Relaxed structures: Nb2WMoS8

In Nb2WMoS8, one Nb atom in 4 (site 1 of 2) was replaced by Sb, Ta or Bi. All runs used one cell of 24 atoms, in which the atoms and the lattice relaxed.

Nb2WMoS8 (Pm), relaxed in r2SCAN+D3(BJ) (VASP):
{"group": "Pm", "cell": {"a": 5.653, "b": 3.259, "c": 12.177, "beta": 98.93}, "sites": [["Mo", "1a", 0.4968, 0, 0.4997], ["Nb", "1a", 0.0052, 0, 0.9995], ["Nb", "1b", 0.0041, 0.5, 0.4996], ["S", "1a", 0.1277, 0, 0.3706], ["S", "1a", 0.2142, 0, 0.629], ["S", "1a", 0.6189, 0, 0.873], ["S", "1a", 0.7036, 0, 0.1263], ["S", "1b", 0.128, 0.5, 0.8699], ["S", "1b", 0.215, 0.5, 0.1294], ["S", "1b", 0.6194, 0.5, 0.3732], ["S", "1b", 0.7042, 0.5, 0.6264], ["W", "1b", 0.4951, 0.5, 0.9995]]}

Nb2WMoS8 (Pm), relaxed in rev-vdW-DF2 (VASP):
{"group": "Pm", "cell": {"a": 5.645, "b": 3.254, "c": 12.135, "beta": 98.87}, "sites": [["Mo", "1a", 0.4972, 0, 0.4996], ["Nb", "1a", 0.0043, 0, 0.9994], ["Nb", "1b", 0.0031, 0.5, 0.4995], ["S", "1a", 0.1275, 0, 0.3689], ["S", "1a", 0.2144, 0, 0.6307], ["S", "1a", 0.619, 0, 0.8709], ["S", "1a", 0.7043, 0, 0.1284], ["S", "1b", 0.1276, 0.5, 0.8682], ["S", "1b", 0.2151, 0.5, 0.1312], ["S", "1b", 0.6191, 0.5, 0.3713], ["S", "1b", 0.7045, 0.5, 0.6283], ["W", "1b", 0.4959, 0.5, 0.9994]]}

Sb substituting for Nb (site 1 of 2) in Nb2WMoS8 (Pm), 1 in 4, relaxed in r2SCAN+D3(BJ) (VASP):
24
Lattice="0 6.5922 0 5.7628 -3.2961 -0.0128 -3.8148 0 -12.0332" pbc="T T T"
W -0.898 -1.6 -12.025
Nb 1.889 0 -12.031
W -0.898 1.6 -12.025
S -1.774 0 -10.48
S -1.84 3.296 -10.524
S 0.913 -1.568 -10.448
S 0.913 1.568 -10.448
S -0.018 0 -7.555
S -0.018 3.296 -7.554
S 2.921 -1.646 -7.533
S 2.921 1.646 -7.533
Mo -1.892 0 -6.016
Nb 0.955 1.651 -6.02
Mo -1.886 3.296 -6.012
Nb 0.955 4.941 -6.02
S 2.926 -1.647 -4.521
S -0.009 0 -4.484
S 2.926 1.647 -4.521
S -0.008 3.296 -4.48
S 4.712 -1.554 -1.599
S 2.048 0 -1.555
S 4.712 1.554 -1.599
S 1.968 3.296 -1.489
Sb 5.727 3.296 -0.032

Sb substituting for Nb (site 1 of 2) in Nb2WMoS8 (Pm), 1 in 4, relaxed in rev-vdW-DF2 (VASP):
24
Lattice="0 6.5948 0 5.7642 -3.2974 -0.0121 -3.817 0 -11.9783" pbc="T T T"
W -0.901 -1.607 -11.965
Nb 1.894 0 -11.971
W -0.901 1.607 -11.965
S 0.91 -1.562 -10.372
S -1.766 0 -10.403
S 0.91 1.562 -10.372
S -1.844 3.297 -10.447
S 2.92 -1.647 -7.521
S -0.021 0 -7.543
S 2.92 1.647 -7.521
S -0.021 3.297 -7.54
Mo -1.895 0 -5.99
Nb 0.957 1.651 -5.994
Mo -1.891 3.297 -5.985
Nb 0.957 4.943 -5.994
S 2.925 -1.649 -4.48
S 2.925 1.649 -4.48
S -0.011 0 -4.445
S -0.01 3.297 -4.442
S 4.706 -1.54 -1.619
S 2.067 0 -1.576
S 4.706 1.54 -1.619
S 1.966 3.297 -1.501
Sb 5.733 3.297 -0.041

Ta substituting for Nb (site 1 of 2) in Nb2WMoS8 (Pm), 1 in 4, relaxed in r2SCAN+D3(BJ) (VASP):
24
Lattice="0 6.5168 0 5.6512 -3.2584 -0.0021 -3.7636 0 -12.0444" pbc="T T T"
W -0.915 -1.636 -12.039
Nb 1.865 0 -12.04
W -0.915 1.636 -12.039
Ta 1.854 3.258 -12.04
S 0.923 -1.633 -10.483
S -1.854 0 -10.52
S 0.923 1.633 -10.483
S -1.851 3.258 -10.51
S -0.023 0 -7.575
S -0.023 3.258 -7.575
S 2.854 -1.629 -7.545
S 2.854 1.629 -7.545
Mo -1.864 0 -6.018
Nb 0.92 1.629 -6.018
Mo -1.864 3.258 -6.018
Nb 0.92 4.887 -6.018
S 2.855 -1.629 -4.499
S -0.022 0 -4.467
S 2.855 1.629 -4.499
S -0.022 3.258 -4.466
S 4.684 -1.634 -1.557
S 4.684 1.634 -1.557
S 1.908 0 -1.517
S 1.912 3.258 -1.526

Ta substituting for Nb (site 1 of 2) in Nb2WMoS8 (Pm), 1 in 4, relaxed in rev-vdW-DF2 (VASP):
24
Lattice="0 6.5087 0 5.6442 -3.2544 0.001 -3.7654 0 -12.0034" pbc="T T T"
W -0.926 -1.634 -11.996
Nb 1.862 0 -11.996
W -0.926 1.634 -11.996
Ta 1.852 3.254 -11.995
S -1.86 0 -10.457
S 0.914 -1.63 -10.424
S 0.914 1.63 -10.424
S -1.857 3.254 -10.448
S -0.026 0 -7.569
S -0.026 3.254 -7.568
S 2.848 -1.627 -7.54
S 2.848 1.627 -7.54
Mo -1.868 0 -5.997
Nb 0.921 1.627 -5.996
Mo -1.868 3.254 -5.997
Nb 0.921 4.881 -5.996
S 2.848 -1.627 -4.458
S 2.848 1.627 -4.458
S -0.026 0 -4.431
S -0.026 3.254 -4.43
S 4.679 -1.63 -1.57
S 4.679 1.63 -1.57
S 1.906 0 -1.537
S 1.909 3.254 -1.546

Bi substituting for Nb (site 1 of 2) in Nb2WMoS8 (Pm), 1 in 4, relaxed in r2SCAN+D3(BJ) (VASP):
24
Lattice="0 6.6396 0 5.8045 -3.3198 -0.0127 -3.8423 0 -12.0123" pbc="T T T"
W -0.892 -1.591 -11.999
Nb 1.883 0 -12.003
W -0.892 1.591 -11.999
S -1.845 3.32 -10.51
S 0.894 -1.531 -10.397
S -1.732 0 -10.429
S 0.894 1.531 -10.397
S 2.939 -1.658 -7.519
S -0.023 0 -7.534
S 2.939 1.658 -7.519
S -0.021 3.32 -7.538
Mo -1.91 0 -6.006
Nb 0.961 1.664 -6.011
Mo -1.904 3.32 -6.004
Nb 0.961 4.976 -6.011
S 2.944 -1.659 -4.521
S -0.013 0 -4.481
S 2.944 1.659 -4.521
S -0.011 3.32 -4.481
S 4.715 -1.507 -1.627
S 2.126 0 -1.584
S 4.715 1.507 -1.627
S 1.991 3.32 -1.471
Bi 5.78 3.32 -0.045

Bi substituting for Nb (site 1 of 2) in Nb2WMoS8 (Pm), 1 in 4, relaxed in rev-vdW-DF2 (VASP):
24
Lattice="0 6.6375 0 5.8021 -3.3187 -0.0113 -3.8436 0 -11.9489" pbc="T T T"
W -0.896 -1.601 -11.927
Nb 1.888 0 -11.932
W -0.896 1.601 -11.927
S -1.852 3.319 -10.423
S 0.892 -1.531 -10.312
S -1.732 0 -10.344
S 0.892 1.531 -10.312
S 2.936 -1.658 -7.502
S -0.026 0 -7.52
S 2.936 1.658 -7.502
S -0.024 3.319 -7.521
Mo -1.913 0 -5.978
Nb 0.961 1.663 -5.982
Mo -1.907 3.319 -5.974
Nb 0.961 4.974 -5.982
S 2.94 -1.66 -4.477
S 2.94 1.66 -4.477
S -0.016 0 -4.438
S -0.014 3.319 -4.439
S 4.709 -1.498 -1.643
S 2.141 0 -1.6
S 4.709 1.498 -1.643
S 1.986 3.319 -1.481
Bi 5.78 3.319 -0.054
